Relaxed structures: Ti2Si2MoC5

The Ti and Mo atoms of Ti2Si2MoC5 were arranged in different patterns on the sites that they share. All patterns used one cell of 20 atoms with 6 of these sites, and the atoms and the lattice relaxed.

Ti2Si2MoC5 (P3m1), P3m1 order with 25% unlike pairs, relaxed in r2SCAN (VASP):
{"group": "P3m1", "cell": {"a": 3.191, "c": 13.571}, "sites": [["C", "1a", 0, 0, 0.0555], ["C", "1a", 0, 0, 0.4504], ["C", "1b", "1/3", "2/3", 0.236], ["C", "1b", "1/3", "2/3", 0.8474], ["C", "1c", "2/3", "1/3", 0.6649], ["Mo", "1b", "1/3", "2/3", 0.3919], ["Si", "1a", 0, 0, 0.1925], ["Si", "1c", "2/3", "1/3", 0.8048], ["Ti", "1a", 0, 0, 0.606], ["Ti", "1b", "1/3", "2/3", 0.0006]]}

Ti2Si2MoC5 (P3m1), P3m1 order with 25% unlike pairs, relaxed in PBEsol (Quantum ESPRESSO):
{"group": "P3m1", "cell": {"a": 3.173, "c": 13.521}, "sites": [["C", "1a", 0, 0, 0.2369], ["C", "1a", 0, 0, 0.8475], ["C", "1b", "1/3", "2/3", 0.6644], ["C", "1c", "2/3", "1/3", 0.0555], ["C", "1c", "2/3", "1/3", 0.4503], ["Mo", "1a", 0, 0, 0.3917], ["Si", "1b", "1/3", "2/3", 0.805], ["Si", "1c", "2/3", "1/3", 0.1931], ["Ti", "1a", 0, 0, 0.0003], ["Ti", "1c", "2/3", "1/3", 0.6053]]}

Ti2Si2MoC5 (P3m1), P3m1 order with 12% unlike pairs, relaxed in PBEsol (Quantum ESPRESSO):
{"group": "P3m1", "cell": {"a": 3.175, "c": 26.963}, "sites": [["C", "1a", 0, 0, 0.2735], ["C", "1a", 0, 0, 0.4693], ["C", "1a", 0, 0, 0.7766], ["C", "1a", 0, 0, 0.9721], ["C", "1b", "1/3", "2/3", 0.0757], ["C", "1b", "1/3", "2/3", 0.3786], ["C", "1b", "1/3", "2/3", 0.5793], ["C", "1b", "1/3", "2/3", 0.8824], ["C", "1c", "2/3", "1/3", 0.1675], ["C", "1c", "2/3", "1/3", 0.6715], ["Mo", "1a", 0, 0, 0.704], ["Mo", "1b", "1/3", "2/3", 0.5014], ["Si", "1a", 0, 0, 0.3975], ["Si", "1a", 0, 0, 0.9028], ["Si", "1c", "2/3", "1/3", 0.0966], ["Si", "1c", "2/3", "1/3", 0.5999], ["Ti", "1a", 0, 0, 0.1972], ["Ti", "1b", "1/3", "2/3", 0.2998], ["Ti", "1b", "1/3", "2/3", 0.8055], ["Ti", "1b", "1/3", "2/3", 0.9985]]}

Ti2Si2MoC5 (P3m1), P3m1 order with 0% unlike pairs, relaxed in r2SCAN (VASP):
{"group": "P3m1", "cell": {"a": 3.189, "c": 13.598}, "sites": [["C", "1a", 0, 0, 0.55], ["C", "1a", 0, 0, 0.94], ["C", "1b", "1/3", "2/3", 0.1565], ["C", "1b", "1/3", "2/3", 0.7604], ["C", "1c", "2/3", "1/3", 0.3396], ["Mo", "1b", "1/3", "2/3", 0.0031], ["Si", "1a", 0, 0, 0.7981], ["Si", "1c", "2/3", "1/3", 0.2014], ["Ti", "1a", 0, 0, 0.3981], ["Ti", "1b", "1/3", "2/3", 0.6028]]}

Ti2Si2MoC5 (P3m1), P3m1 order with 0% unlike pairs, relaxed in PBEsol (Quantum ESPRESSO):
{"group": "P3m1", "cell": {"a": 3.17, "c": 13.544}, "sites": [["C", "1a", 0, 0, 0.2402], ["C", "1a", 0, 0, 0.8441], ["C", "1b", "1/3", "2/3", 0.0601], ["C", "1b", "1/3", "2/3", 0.4499], ["C", "1c", "2/3", "1/3", 0.6599], ["Mo", "1a", 0, 0, 0.9963], ["Si", "1b", "1/3", "2/3", 0.2029], ["Si", "1c", "2/3", "1/3", 0.7984], ["Ti", "1a", 0, 0, 0.3974], ["Ti", "1b", "1/3", "2/3", 0.6008]]}
